Orthorhombic TmCo5Sb from first principles

The starting structure is that of LuNi5Sn (Pnma), with Lu replaced by Tm, Ni replaced by Co, and Sn replaced by Sb.

Method
VASP relaxed the atoms and the lattice in PBE, with PBE PAW potentials (Co, Sb, Tm_3), a 520 eV cutoff, Gaussian smearing of 0.1 eV and 3×6×3 k-points along the computed cell's own vectors. The spins are collinear and spin–orbit coupling is left out, so no moment has an orbital part. An atom's moment is the part within a sphere round it, so the atoms' moments needn't add up to the cell's. In a test, such moments on V to Ni lay typically 0.2 to 0.4 μB from measured ordered moments.

Computing times, on virtual CPUs of a shared server
Method | k-points | Work | Runs | Total CPU time
PBE (VASP) | 3×6×3 | 1 cell of 28 atoms, relaxed | 2 | 2.3 h
A total includes any relaxation, mostly from another method's geometry, and further runs for band edges, spin states, other properties or references, whose cells and meshes can differ.

The 4f electrons of Tm are frozen in the core, as in Tm³⁺, so no computed moment includes theirs. By Hund's rules the free ion has 7 μB, from spin and orbit together, and a crystal's field can lower that. The PBE formation energy is against the pure elements, each relaxed by the same method, and has no fitted corrections. In a test on known compounds, such values lay typically 0.05 eV per atom from measured enthalpies, and over 0.18 in one case of ten. It doesn't show whether the crystal is stable against other compounds.

Structure
The crystal is orthorhombic, Pnma (No. 62), with a = 8.058 Å, b = 4.797 Å, c = 10.243 Å. These and the sites are of the conventional cell, and the computed one has 28 atoms.

Element | Site | Position | Spin moment in PBE, without the 4f electrons of Tm (μB)
Co | 4c | 0.0798, 1/4, 0.4762 | 1.45
Co | 4c | 0.1845, 1/4, 0.2565 | 1.43
Co | 4c | 0.4431, 1/4, 0.4018 | 0.91
Co | 8d | 0.0682, 0.0032, 0.6876 | 1.37
Sb | 4c | 0.1383, 3/4, 0.1384 | 0.00
Tm | 4c | 0.2457, 1/4, 0.9367 | −0.23

Results
Property | Method and value
Net spin moment of the 28-atom cell, without the 4f electrons of Tm | PBE gives 24.81 μB
Formation energy | PBE gives −0.181 eV/atom
Volume | PBE gives 14.14 Å³ per atom

In PBE the state given has parallel spins, and no gap or one of under 0.1 eV. Its spins started with sizes of 2.5 μB on Co. The crystal was relaxed from a start with parallel spins. No other order was tried, so the true one is left open. The relaxation kept the symmetry of the atoms and their starting spins. Any distortions of under 0.02 Å were then averaged out.